CsNiSn3O8 (Cm)

The starting structure is that of KFeSn3O8 (Cm), with Fe replaced by Ni, and K replaced by Cs.

VASP relaxed the atoms and the lattice in PBE+U, with PBE PAW potentials (O, Ni_pv, Sn_d, Cs_sv), a 520 eV cutoff, Gaussian smearing of 0.05 eV, U = 6.2 eV on Ni d and 7×7×7 k-points along the computed cell's own vectors. r2SCAN was run once at that geometry, with no U, from the same starting spins. The spins are collinear and spin–orbit coupling is left out, so no moment has an orbital part. An atom's moment is the part within a sphere round it, so the atoms' moments needn't add up to the cell's. In a test, such moments on V to Ni lay typically 0.2 to 0.4 μB from measured ordered moments. In a test, a search of spin orders like the one below ended with antiparallel spins for three in four known antiferromagnets, and with parallel ones for seven in eight ferromagnets.

Computing times, on virtual CPUs of a shared server
Method | k-points | Work | Runs | Total CPU time
PBE+U (VASP) | 7×7×7 | 1 cell of 13 atoms, relaxed | 35 | 44 h
r2SCAN (VASP) | 7×7×7 | 1 cell of 13 atoms, fixed geometry | 1 | 91 min
A total includes any relaxation, mostly from another method's geometry, and further runs for band edges, spin states, other properties or references, whose cells and meshes can differ.

The PBE+U formation energy is against the pure elements, each relaxed by the same method but with no U on Ni. It includes the fitted corrections of Wang et al. (2021) that the Materials Project uses: −0.687 eV for each O and −2.541 eV for each Ni. In a test on known compounds, such values lay typically 0.05 eV per atom from measured enthalpies, and over 0.18 in one case of ten. It doesn't show whether the crystal is stable against other compounds.

Net spin moment of the 13-atom cell: PBE+U gives 1.00 μB, r2SCAN gives 1.00 μB
Formation energy: PBE+U gives −1.841 eV/atom
Volume: PBE+U gives 14.05 Å³ per atom

In PBE+U the state given has parallel spins, and a gap at the computed k-points. Its spins started with sizes of 1 μB on Ni. The crystal was first relaxed from a start with parallel spins, and two other patterns of signs were then tried at that geometry. The first state is the one given. The nearest other had antiparallel spins that cancel, and lay 2 meV per atom of Ni above it. So small a difference leaves the true order open. The same was done from high starting moments on Ni, which ended 8 meV per atom higher, with up to 2.1 μB on Ni. The relaxation kept the symmetry of the atoms and their starting spins. Any distortions of under 0.02 Å were then averaged out.

The crystal is monoclinic, Cm (No. 8), with a = 14.922 Å, b = 3.214 Å, c = 10.611 Å, β = 134.1°. These and the sites are of the conventional cell, and the computed one has 13 atoms.

Element | Site | Position | Spin moment in PBE+U (μB) | Spin moment in r2SCAN (μB)
O | 2a | 0.8531, 0, 0.0545 | 0.03 | 0.07
O | 2a | 0.1521, 0, 0.9342 | −0.26 | −0.12
O | 2a | 0.7941, 0, 0.6449 | −0.02 | −0.01
O | 2a | 0.2049, 0, 0.3667 | 0.00 | 0.01
O | 2a | 0.4598, 0, 0.6204 | 0.02 | 0.06
O | 2a | 0.5386, 0, 0.3829 | 0.00 | 0.00
O | 2a | 0.8213, 0, 0.2768 | −0.01 | 0.00
O | 2a | 0.1720, 0, 0.7233 | −0.18 | −0.08
Ni | 2a | 0.6536, 0, 0.8156 | 1.50 | 1.07
Sn | 2a | 0.3440, 0, 0.1695 | 0.00 | 0.00
Sn | 2a | 0.8413, 0, 0.4923 | 0.01 | 0.01
Sn | 2a | 0.1627, 0, 0.5219 | 0.00 | 0.00
Cs | 2a | 0.5027, 0, 0.9970 | 0.00 | 0.00